SnCd5SeTe5 (Cm)

This crystal was built from SnGe5SeTe5 (Cm; itself made from GeTe by substitution) by replacing Ge by Cd.

Method
Structure relaxed by r2SCAN in the program VASP. Relaxed separately: PBEsol (VASP) and the machine-learned potential PET-OMAD-S.

Computing times, on virtual CPUs of a shared Intel Xeon server
Method | k-points | One run
r2SCAN (VASP) | 7×5×7 | 5.6 min on 16 CPUs
PBEsol (VASP) | 7×5×7 | 2.4 min on 8 CPUs
HSE06 (VASP) | 4×3×4 | 61 min on 16 CPUs
PET-OMAD-S | n/a | under 1 s on 1 CPU
One run is the wall time to compute the 12-atom cell from scratch, at fixed geometry with those k-points, plus any analysis of its bands, orbitals and charges, which differs between methods.

A machine-learned potential finds that this structure, once disturbed, distorts and gains at least 78 meV per atom. The density of states is a broadened average over interpolated bands, and can be 20% or more from the value at the Fermi level itself.

Structure
data_SnCd5SeTe5
_symmetry_space_group_name_H-M 'Cm'
_symmetry_Int_Tables_number 8
_cell_length_a 22.232
_cell_length_b 4.295
_cell_length_c 7.434
_cell_angle_alpha 90
_cell_angle_beta 109.5
_cell_angle_gamma 90
loop_
_atom_site_label
_atom_site_fract_x
_atom_site_fract_y
_atom_site_fract_z
Cd1 0.0021 0 0.9909
Cd2 0.3311 0 0.0042
Cd3 0.6645 0 0.9872
Cd4 0.8313 0 0.4902
Cd5 0.1646 0 0.5077
Se1 0.0857 0 0.7568
Sn1 0.5041 0 0.5139
Te1 0.918 0 0.2526
Te2 0.2485 0 0.2461
Te3 0.5853 0 0.2451
Te4 0.4157 0 0.7569
Te5 0.749 0 0.7485

Properties
Property | Method and value
Formation energy (eV/atom) | r2SCAN gives −0.418, PBEsol gives −0.307, PET-OMAD-S gives −0.301
Volume per atom (Å³) | r2SCAN gives 27.88, PBEsol gives 26.83, PET-OMAD-S gives 26.74
Bulk modulus (GPa) | PET-OMAD-S gives 51
Density of states within 0.4 eV of E_F (states/eV per atom) | r2SCAN gives 0.21, PBEsol gives 0.29

It has no band gap in r2SCAN.

Stability
At 0 K, PET-OMAD-S finds no imaginary vibration in a supercell of 24 atoms.